Relaxed structures: AlBN2

In AlBN2, a fraction x of the Al atoms was replaced by Ga. Every composition used one cell of 12 atoms with 3 of these sites, and the atoms and the lattice relaxed.

Al2GaB3N6 (P31m), relaxed in LDA (CP2K):
{"group": "P31m", "cell": {"a": 4.902, "c": 4.68}, "sites": [["Al", "2b", "1/3", "2/3", 0.502], ["B", "3c", 0, 0.3345, 0.984], ["Ga", "1a", 0, 0, 0.4927], ["N", "1a", 0, 0, 0.0854], ["N", "2b", "1/3", "2/3", 0.1006], ["N", "3c", 0, 0.3415, 0.6616]]}

GaBN2 (P3m1), relaxed in PBEsol (VASP):
{"group": "P3m1", "cell": {"a": 2.873, "c": 4.784}, "sites": [["B", "1b", "1/3", "2/3", 0.9835], ["Ga", "1a", 0, 0, 0.495], ["N", "1a", 0, 0, 0.0927], ["N", "1b", "1/3", "2/3", 0.6689]]}

GaBN2 (P3m1), relaxed in LDA (CP2K):
{"group": "P3m1", "cell": {"a": 2.858, "c": 4.768}, "sites": [["B", "1b", "1/3", "2/3", 0.9837], ["Ga", "1a", 0, 0, 0.4945], ["N", "1a", 0, 0, 0.0923], ["N", "1b", "1/3", "2/3", 0.6696]]}
